Relaxed structures: Ti2GeSi3

In Ti2GeSi3, one Ge atom in 6 was replaced by Cu or Ga. All runs used one cell of 36 atoms, in which the atoms and the lattice relaxed.

Cu substituting for Ge in Ti2GeSi3 (C2), 1 in 6, relaxed in PBEsol:
36
Lattice="0 8.2483 0 -7.2142 -4.1241 0.001 -2.4059 -4.1241 8.5816" pbc="T T T"
Ge -7.212 -2.757 0.007
Si -4.809 -1.189 0.001
Cu -4.809 1.339 0.001
Si -2.555 2.676 0.029
Ti -0.03 4.106 0.008
Ti -4.809 4.166 0.001
Si -6.012 -3.442 2.144
Ti -3.608 -2.048 2.131
Si -6.004 -0.681 2.14
Si -1.189 -0.727 2.128
Si -3.678 0.723 2.083
Ti -1.21 2.08 2.136
Si -3.634 3.39 2.146
Si -1.212 4.815 2.144
Ti -6.026 2.072 2.198
Ti -7.215 -4.126 4.286
Ge -4.796 -2.757 4.272
Si -7.216 -1.357 4.27
Si -2.405 -1.327 4.291
Ti -4.81 -0.002 4.297
Ge -2.405 1.332 4.291
Ge -7.229 1.368 4.311
Si -4.809 2.767 4.313
Ti -2.405 4.117 4.291
Si -6.021 -4.805 6.443
Si -3.598 -3.433 6.438
Ti -5.999 -2.052 6.385
Si -8.391 -0.734 6.437
Si -6.012 0.682 6.439
Ti -3.601 2.08 6.446
Ti -8.417 -6.172 6.452
Si -8.347 -3.401 6.5
Si -3.621 -0.727 6.454
Ti -4.781 -4.143 8.574
Si -9.47 -1.448 8.554
Ge -4.813 1.367 8.576

Ga substituting for Ge in Ti2GeSi3 (C2), 1 in 6, relaxed in PBEsol:
36
Lattice="0 8.2612 0 -7.2298 -4.1306 -0.0003 -2.4096 -4.1306 8.5741" pbc="T T T"
Si -4.82 -1.324 0
Ti -2.39 -0.012 0.001
Ga -4.82 1.386 0
Ge -0.004 1.367 0.003
Si -7.188 2.756 0.003
Ti -4.82 4.173 0
Si -6.029 -3.443 2.144
Ti -3.614 -2.061 2.137
Si -6.018 -0.694 2.132
Si -1.201 -0.724 2.142
Si -3.631 0.694 2.132
Ti -1.209 2.081 2.139
Si -3.629 3.398 2.137
Si -1.207 4.822 2.145
Ti -6.034 2.078 2.176
Ti -7.23 -4.133 4.284
Ge -4.814 -2.765 4.276
Si -7.229 -1.353 4.274
Si -2.41 -1.346 4.287
Ti -4.82 -0.002 4.289
Ge -7.235 1.365 4.298
Ge -2.41 1.357 4.287
Si -4.821 2.777 4.299
Ti -2.41 4.125 4.287
Ti -8.435 -6.191 6.437
Si -6.031 -4.824 6.441
Si -8.418 -3.437 6.442
Si -3.612 -3.439 6.429
Ti -6.015 -2.053 6.398
Si -8.42 -0.733 6.437
Si -3.618 -0.724 6.432
Si -6.02 0.687 6.43
Ti -3.61 2.081 6.435
Si -4.861 -1.375 8.57
Ti -2.429 -0.012 8.573
Ge -4.816 1.367 8.571
